BeZnTe2 (Pm)

This crystal was derived from BeZnTe2 (Pna21) by rearranging the Be and Zn atoms into a pattern of space group Pm.

GPAW relaxed the cell in PBEsol, with GPAW's PBE PAW data sets, plane waves to 500 eV, Gaussian smearing of 0.02 eV. That geometry also served for the hybrid HSE06 (VASP). A copy was also relaxed with the machine-learned potential MACE-MPA-0.

Computing times, on virtual CPUs of a shared Intel Xeon server
Method | k-points | One run
PBEsol (GPAW) | 4×3×4 | 4 min on 4 CPUs
r2SCAN (VASP) | 4×3×4 | not given
TASK (VASP) | 4×3×4 | not given
HSEsol (VASP) | 2×2×2 | not given
HSE06 (VASP) | 2×2×2 | not given
MACE-MPA-0 | n/a | under 1 s on 1 CPU
One run is the wall time to compute the 16-atom cell from scratch, at fixed geometry with those k-points, plus any analysis of its bands, orbitals and charges, which differs between methods.

Spin-orbit coupling is left out of the properties listed below, though the crystal holds Te.

Method | Band gap (eV) | Formation energy (eV/atom) | Volume per atom (Å³) | Bulk modulus (GPa)
PBEsol | 1.78 | −0.362 | 24.78 | n/a
HSE06 | 2.64 | n/a | n/a | n/a
MACE-MPA-0 | n/a | −0.425 | 26.35 | 54

In PBEsol the gap is indirect; the valence edge is mainly Te p.

At 0 K, MACE-MPA-0 finds no imaginary vibration in a supercell of 32 atoms. In PBEsol another ordering, of space group Pna21, lies 9 meV/atom lower.

data_BeZnTe2
_symmetry_space_group_name_H-M 'Pm'
_symmetry_Int_Tables_number 6
_cell_length_a 6.777
_cell_length_b 8.225
_cell_length_c 7.114
_cell_angle_alpha 90
_cell_angle_beta 90
_cell_angle_gamma 90
loop_
_atom_site_label
_atom_site_fract_x
_atom_site_fract_y
_atom_site_fract_z
Be1 0.0029 0 0.0713
Be2 0.5035 0.2505 0.9149
Be3 0.5029 0.5 0.414
Zn1 0.9994 0.2489 0.5822
Zn2 0.9996 0.5 0.0778
Zn3 0.5025 0 0.405
Te1 0.6399 0 0.0581
Te2 0.1418 0.238 0.9203
Te3 0.145 0.5 0.4152
Te4 0.6155 0.2616 0.5873
Te5 0.613 0.5 0.0828
Te6 0.1171 0 0.3913